Relaxed structures: CoSi

In CoSi, every Co atom was replaced by Fe, Ru or Os. Each began in the structure of CoSi, and the atoms and the lattice relaxed within its symmetry.

OsSi (P213), held on the lattice of CoSi, relaxed in PBEsol (VASP):
{"group": "P2_13", "cell": {"a": 4.386}, "sites": [["Os", "4a", 0.1446, 0.1446, 0.1446], ["Si", "4a", 0.156, 0.344, 0.656]]}

OsSi (P213), held on the lattice of CoSi, relaxed in PBE (Quantum ESPRESSO):
{"group": "P2_13", "cell": {"a": 4.426}, "sites": [["Os", "4a", 0.1433, 0.1433, 0.1433], ["Si", "4a", 0.1564, 0.3436, 0.6564]]}
